Relaxed structures: TiAl2Br8

In TiAl2Br8, one Al atom in 8 was replaced by Si or Hg. All runs used one cell of 44 atoms, in which the atoms and the lattice relaxed.

TiAl2Br8 (C2/c), spin-polarized, relaxed in r2SCAN+D3(BJ):
{"group": "C2/c", "cell": {"a": 18.167, "b": 7.94, "c": 12.454, "beta": 131.29}, "sites": [["Al", "8f", 0.089, 0.253, 0.5328], ["Br", "8f", 0.0702, 0.2385, 0.1886], ["Br", "8f", 0.0888, 0.2544, 0.7208], ["Br", "8f", 0.1581, 0.0051, 0.5316], ["Br", "8f", 0.1685, 0.4857, 0.5523], ["Ti", "4e", 0, 0.0078, 0.75]]}

TiAl2Br8 (C2/c), spin-polarized, relaxed in rVV10:
{"group": "C2/c", "cell": {"a": 18.14, "b": 7.874, "c": 12.527, "beta": 131.82}, "sites": [["Al", "8f", 0.0902, 0.2564, 0.5342], ["Br", "8f", 0.0729, 0.2378, 0.1918], ["Br", "8f", 0.0909, 0.2612, 0.725], ["Br", "8f", 0.1607, 0.0025, 0.5348], ["Br", "8f", 0.1704, 0.4941, 0.5525], ["Ti", "4e", 0, 0.0118, 0.75]]}

Si substituting for Al in TiAl2Br8 (C2/c), 1 in 8, spin-polarized, relaxed in r2SCAN+D3(BJ):
44
Lattice="-9.1217 -3.9306 0.2511 -1.3693 3.898 -9.4997 7.751 -7.9024 -9.8092" pbc="T T T"
Br -2.919 -6.071 -17.2
Ti 4.471 -4.116 -16.802
Br 2.648 -6.101 -16.469
Br 2.721 -2.143 -16.144
Br -0.172 -7.887 -14.798
Al 1.168 -6.08 -14.649
Br -0.064 -4.096 -14.577
Br 5.157 -4.02 -14.196
Al 3.923 -2.035 -14.146
Br -3.896 -4.127 -13.774
Br 2.341 -5.969 -12.625
Br -6.758 -1.956 -12.364
Br 2.453 -2.022 -12.32
Ti 0.622 -3.985 -11.976
Br -1.213 -2.027 -11.753
Br -1.185 -9.836 -11.518
Br -1.101 -5.944 -11.272
Br -3.994 -0.195 -10.189
Al -2.733 -2.041 -9.982
Br -4.032 -8.059 -9.919
Br 5.165 -7.916 -9.897
Br -3.915 -4.071 -9.917
Al -2.701 -9.876 -9.733
Br 1.241 -3.972 -9.344
Al -0.034 -5.923 -9.192
Br 1.166 -0.099 -9.175
Al -0.018 1.824 -9.231
Br 1.27 -7.738 -8.908
Br -7.833 -0.174 -8.936
Br -1.669 -2.132 -7.886
Br -1.588 -5.819 -7.422
Br -1.481 1.801 -7.393
Ti -3.578 -3.843 -7.268
Br -5.268 -2.205 -7.193
Br -5.166 -5.938 -6.787
Br 1.125 -3.621 -5.339
Al -6.566 -5.816 -4.882
Br -3.047 -3.55 -4.758
Br -7.619 -3.741 -4.72
Si -4.27 -1.376 -4.348
Br -2.398 -0.153 -3.837
Ti -7.016 -3.825 -2.061
Br -5.153 -1.97 -2.089
Br 0.262 -1.83 -1.78

Si substituting for Al in TiAl2Br8 (C2/c), 1 in 8, spin-polarized, relaxed in rVV10:
44
Lattice="-9.0706 -3.9298 0.4227 -1.1727 3.8796 -9.4041 7.8674 -7.848 -9.8808" pbc="T T T"
Br -2.572 -6.061 -16.971
Ti 4.725 -4.106 -16.783
Br 2.889 -6.084 -16.454
Br 2.942 -2.134 -16.148
Br 0.093 -7.903 -14.682
Al 1.41 -6.037 -14.585
Br 0.14 -4.039 -14.518
Br 5.404 -3.982 -14.156
Al 4.14 -1.976 -14.108
Br -3.634 -4.027 -13.594
Br 2.595 -5.893 -12.531
Br 2.652 -1.945 -12.248
Br -6.459 -1.916 -12.041
Ti 0.826 -3.923 -11.896
Br -1.017 -1.966 -11.672
Br -1.036 -9.752 -11.474
Br -0.925 -5.887 -11.224
Br 5.244 -7.859 -10.006
Br -3.759 -0.106 -9.971
Br -3.859 -7.929 -9.786
Br -3.734 -4.04 -9.782
Al -2.506 -2.002 -9.817
Al -2.545 -9.796 -9.638
Br 1.469 -3.97 -9.255
Al 0.156 -5.939 -9.11
Br 1.367 -0.134 -9.114
Al 0.136 1.792 -9.146
Br 1.447 -7.807 -8.892
Br -7.63 -0.171 -8.66
Br -1.389 -2.158 -7.722
Br -1.378 -5.898 -7.281
Br -1.346 1.745 -7.279
Ti -3.327 -3.896 -7.101
Br -5.024 -2.15 -6.983
Br -5.012 -5.971 -6.655
Br 1.226 -3.704 -5.301
Al -6.423 -5.845 -4.727
Br -7.536 -3.757 -4.578
Br -2.823 -3.61 -4.538
Si -4.157 -1.442 -4.317
Br -2.29 -0.052 -4.01
Ti -6.963 -3.788 -1.905
Br -5.193 -1.965 -1.873
Br 0.233 -1.794 -1.84

Hg substituting for Al in TiAl2Br8 (C2/c), 1 in 8, spin-polarized, relaxed in r2SCAN+D3(BJ):
44
Lattice="-9.1431 -4.0482 0.4016 -1.1742 3.9426 -9.2951 7.8461 -7.9236 -9.7422" pbc="T T T"
Br -2.726 -6.175 -16.821
Ti 4.65 -4.08 -16.612
Br 2.814 -6.046 -16.274
Br 0.08 -7.92 -14.555
Al 1.352 -6.061 -14.44
Br 0.07 -4.099 -14.365
Br 5.327 -3.954 -14.009
Al 4.053 -2 -13.94
Br -3.82 -4.188 -13.401
Br 2.501 -5.927 -12.409
Br 2.57 -2.01 -12.119
Ti 0.745 -3.986 -11.766
Br -1.093 -2.038 -11.4
Br -1.127 -9.916 -11.319
Br -1.037 -5.924 -11.149
Br 5.192 -7.895 -9.937
Br -3.955 -8.127 -9.708
Br -3.806 -0.147 -9.739
Al -2.676 -9.982 -9.572
Al -2.566 -2.021 -9.581
Br -3.851 -3.983 -9.504
Al 0.074 -6.03 -9.099
Br 1.364 -4.079 -9.146
Al 0.128 1.895 -9.072
Br 1.34 -0.006 -8.978
Br 1.342 -7.878 -8.892
Br -7.706 -0.224 -8.661
Br -1.462 -2.195 -7.515
Br -1.459 -6.017 -7.325
Br -1.363 1.889 -7.276
Ti -3.306 -4.01 -6.874
Br 4.065 -6.071 -6.669
Br -5.063 -6.022 -6.559
Br -4.977 -2.266 -6.418
Br 1.334 -3.751 -5.233
Al -6.496 -5.971 -4.693
Br -7.729 -3.987 -4.584
Br -2.467 -4.212 -4.469
Br -2.254 0.298 -4.108
Hg -3.546 -1.818 -3.932
Br -5.365 -5.85 -2.652
Br -5.436 -2.059 -2.087
Ti -7.121 -3.924 -1.987
Br 0.217 -1.818 -1.845

Hg substituting for Al in TiAl2Br8 (C2/c), 1 in 8, spin-polarized, relaxed in rVV10:
44
Lattice="-9.1259 -4.0192 0.4749 -1.0938 3.9071 -9.2858 7.9115 -7.8791 -9.82" pbc="T T T"
Br -2.554 -6.155 -16.774
Ti 4.786 -4.096 -16.653
Br 2.954 -6.075 -16.337
Br 0.175 -7.939 -14.56
Al 1.469 -6.058 -14.471
Br 0.175 -4.061 -14.401
Br 5.462 -3.94 -14.035
Al 4.171 -1.959 -13.973
Br -3.668 -4.095 -13.39
Br 2.626 -5.88 -12.407
Br 2.672 -1.951 -12.114
Br -6.408 -1.898 -11.872
Ti 0.843 -3.937 -11.782
Br -0.996 -1.988 -11.449
Br -1.016 -9.778 -11.324
Br -0.95 -5.885 -11.183
Br 5.249 -7.875 -10.002
Br -3.903 -8.022 -9.685
Br -3.737 -0.091 -9.733
Al -2.597 -9.895 -9.568
Al -2.489 -1.997 -9.588
Br -3.785 -3.99 -9.542
Al 0.166 -6.026 -9.096
Br 1.461 -4.036 -9.146
Al 0.206 1.842 -9.059
Br 1.428 -0.087 -8.989
Br 1.471 -7.886 -8.907
Br -7.591 -0.223 -8.564
Br -1.376 -2.197 -7.496
Br -1.384 -6.065 -7.303
Br -1.29 1.82 -7.217
Ti -3.254 -4.038 -6.876
Br 4.091 -6.046 -6.742
Br -5.027 -6.06 -6.57
Br -4.949 -2.261 -6.432
Br 1.328 -3.798 -5.241
Al -6.457 -5.967 -4.661
Br -2.407 -4.238 -4.454
Br -7.704 -3.949 -4.536
Br -2.176 0.406 -4.032
Hg -3.496 -1.774 -3.934
Br -5.419 -2 -1.988
Ti -7.082 -3.867 -1.925
Br 0.202 -1.792 -1.869
